Relaxed structures: MnNiSn

Films of MnNiSn with (11-20) faces were cut to different thicknesses. Each has the bulk's composition, and bare surfaces. The in-plane lattice was held at the bulk's, and all atoms relaxed.

MnNiSn (P63/mmc), spin-polarized, relaxed in r2SCAN:
{"group": "P6_3/mmc", "cell": {"a": 4.369, "c": 5.541}, "sites": [["Mn", "2a", 0, 0, 0], ["Ni", "2c", "1/3", "2/3", 0.25], ["Sn", "2d", "1/3", "2/3", 0.75]]}

MnNiSn (P63/mmc), spin-polarized, relaxed in r2SCAN+rVV10:
{"group": "P6_3/mmc", "cell": {"a": 4.354, "c": 5.498}, "sites": [["Mn", "2a", 0, 0, 0], ["Ni", "2c", "1/3", "2/3", 0.25], ["Sn", "2d", "1/3", "2/3", 0.75]]}

The (11-20) surface of MnNiSn (P63/mmc), 4.3 Å film, spin-polarized, relaxed in r2SCAN:
12
Lattice="5.5405 0 0 0 7.5673 0 0 0 15.1552" pbc="T T F"
Sn 1.385 1.318 6.16
Sn 4.155 6.249 6.16
Ni 4.155 1.389 6.601
Ni 1.385 6.178 6.601
Mn 0 3.784 6.844
Mn 2.77 3.784 6.844
Mn 0 0 8.311
Mn 2.77 0 8.311
Ni 1.385 2.394 8.554
Ni 4.155 5.173 8.554
Sn 4.155 2.466 8.996
Sn 1.385 5.101 8.996

The (11-20) surface of MnNiSn (P63/mmc), 4.3 Å film, spin-polarized, relaxed in PBEsol:
12
Lattice="5.3576 0 0 0 7.4586 0 0 0 15.1552" pbc="T T F"
Sn 1.339 1.403 6.119
Sn 4.018 6.056 6.119
Ni 4.018 1.438 6.565
Ni 1.339 6.021 6.565
Mn 0 3.729 7.017
Mn 2.679 3.729 7.017
Mn 0 0 8.138
Mn 2.679 0 8.138
Ni 1.339 2.292 8.59
Ni 4.018 5.167 8.59
Sn 4.018 2.327 9.037
Sn 1.339 5.132 9.037

The (11-20) surface of MnNiSn (P63/mmc), 4.3 Å film, spin-polarized, relaxed in r2SCAN+rVV10:
12
Lattice="5.4983 0 0 0 7.5406 0 0 0 15.1552" pbc="T T F"
Sn 1.375 1.305 6.157
Sn 4.124 6.235 6.157
Ni 4.124 1.392 6.605
Ni 1.375 6.148 6.605
Mn 0 3.77 6.835
Mn 2.749 3.77 6.835
Mn 0 0 8.32
Mn 2.749 0 8.32
Ni 1.375 2.378 8.55
Ni 4.124 5.163 8.55
Sn 4.124 2.465 8.998
Sn 1.375 5.076 8.998

The (11-20) surface of MnNiSn (P63/mmc), 6.5 Å film, spin-polarized, relaxed in r2SCAN:
18
Lattice="5.5405 0 0 0 7.5673 0 0 0 17.3103" pbc="T T F"
Sn 1.385 1.273 6.266
Sn 4.155 6.295 6.266
Mn 0 3.784 6.515
Mn 2.77 3.784 6.515
Ni 4.155 1.294 6.553
Ni 1.385 6.273 6.553
Mn 0 0 8.655
Mn 2.77 0 8.655
Ni 1.385 2.414 8.655
Sn 4.155 2.567 8.655
Sn 1.385 5 8.655
Ni 4.155 5.153 8.655
Ni 4.155 1.294 10.757
Mn 0 3.784 10.795
Mn 2.77 3.784 10.795
Ni 1.385 6.273 10.757
Sn 1.385 1.273 11.045
Sn 4.155 6.295 11.045

The (11-20) surface of MnNiSn (P63/mmc), 6.5 Å film, spin-polarized, relaxed in PBEsol:
18
Lattice="5.3576 0 0 0 7.4586 0 0 0 17.3103" pbc="T T F"
Sn 1.339 1.301 6.283
Sn 4.018 6.157 6.283
Ni 4.018 1.236 6.568
Mn 0 3.729 6.595
Mn 2.679 3.729 6.595
Ni 1.339 6.222 6.568
Mn 0 0 8.655
Mn 2.679 0 8.655
Ni 1.339 2.369 8.655
Sn 4.018 2.511 8.655
Sn 1.339 4.947 8.655
Ni 4.018 5.089 8.655
Ni 4.018 1.236 10.743
Mn 0 3.729 10.716
Mn 2.679 3.729 10.716
Ni 1.339 6.222 10.743
Sn 1.339 1.301 11.028
Sn 4.018 6.157 11.028

The (11-20) surface of MnNiSn (P63/mmc), 6.5 Å film, spin-polarized, relaxed in r2SCAN+rVV10:
18
Lattice="5.4983 0 0 0 7.5406 0 0 0 17.3103" pbc="T T F"
Sn 1.375 1.267 6.27
Sn 4.124 6.273 6.27
Mn 0 3.77 6.515
Mn 2.749 3.77 6.515
Ni 4.124 1.291 6.556
Ni 1.375 6.25 6.556
Mn 0 0 8.655
Mn 2.749 0 8.655
Ni 1.375 2.401 8.655
Sn 4.124 2.561 8.655
Sn 1.375 4.98 8.655
Ni 4.124 5.14 8.655
Ni 4.124 1.291 10.754
Mn 0 3.77 10.796
Mn 2.749 3.77 10.796
Ni 1.375 6.25 10.754
Sn 1.375 1.267 11.04
Sn 4.124 6.273 11.04

The (11-20) surface of MnNiSn (P63/mmc), 8.6 Å film, spin-polarized, relaxed in r2SCAN:
24
Lattice="5.5405 0 0 0 7.5673 0 0 0 19.4655" pbc="T T F"
Sn 1.385 1.265 6.094
Sn 4.155 6.303 6.094
Ni 4.155 1.363 6.609
Mn 0 3.784 6.588
Mn 2.77 3.784 6.588
Ni 1.385 6.204 6.609
Mn 0 0 8.369
Mn 2.77 0 8.369
Ni 1.385 2.406 8.486
Ni 4.155 5.161 8.486
Sn 4.155 2.599 8.787
Sn 1.385 4.968 8.787
Sn 1.385 1.185 10.678
Sn 4.155 6.383 10.678
Ni 4.155 1.378 10.979
Ni 1.385 6.19 10.979
Mn 0 3.784 11.097
Mn 2.77 3.784 11.097
Mn 0 0 12.877
Mn 2.77 0 12.877
Ni 1.385 2.42 12.856
Ni 4.155 5.147 12.856
Sn 4.155 2.519 13.371
Sn 1.385 5.048 13.371

The (11-20) surface of MnNiSn (P63/mmc), 8.6 Å film, spin-polarized, relaxed in PBEsol:
24
Lattice="5.3576 0 0 0 7.4586 0 0 0 19.4655" pbc="T T F"
Sn 1.339 1.27 6.193
Sn 4.018 6.189 6.193
Ni 4.018 1.343 6.598
Mn 0 3.729 6.635
Mn 2.679 3.729 6.635
Ni 1.339 6.115 6.598
Mn 0 0 8.457
Mn 2.679 0 8.457
Ni 1.339 2.409 8.534
Ni 4.018 5.049 8.534
Sn 4.018 2.532 8.78
Sn 1.339 4.927 8.78
Sn 1.339 1.197 10.685
Sn 4.018 6.261 10.685
Ni 4.018 1.32 10.932
Ni 1.339 6.139 10.932
Mn 0 3.729 11.009
Mn 2.679 3.729 11.009
Mn 0 0 12.831
Mn 2.679 0 12.831
Ni 1.339 2.386 12.867
Ni 4.018 5.072 12.867
Sn 4.018 2.46 13.273
Sn 1.339 4.999 13.273

The (11-20) surface of MnNiSn (P63/mmc), 8.6 Å film, spin-polarized, relaxed in r2SCAN+rVV10:
24
Lattice="5.4983 0 0 0 7.5406 0 0 0 19.4655" pbc="T T F"
Sn 1.375 1.256 6.104
Sn 4.124 6.285 6.104
Ni 4.124 1.361 6.615
Mn 0 3.77 6.587
Mn 2.749 3.77 6.587
Ni 1.375 6.179 6.615
Mn 0 0 8.382
Mn 2.749 0 8.382
Ni 1.375 2.396 8.489
Ni 4.124 5.145 8.489
Sn 4.124 2.591 8.789
Sn 1.375 4.95 8.789
Sn 1.375 1.18 10.677
Sn 4.124 6.361 10.677
Ni 4.124 1.374 10.977
Ni 1.375 6.166 10.977
Mn 0 3.77 11.083
Mn 2.749 3.77 11.083
Mn 0 0 12.878
Mn 2.749 0 12.878
Ni 1.375 2.409 12.85
Ni 4.124 5.132 12.85
Sn 4.124 2.515 13.362
Sn 1.375 5.026 13.362
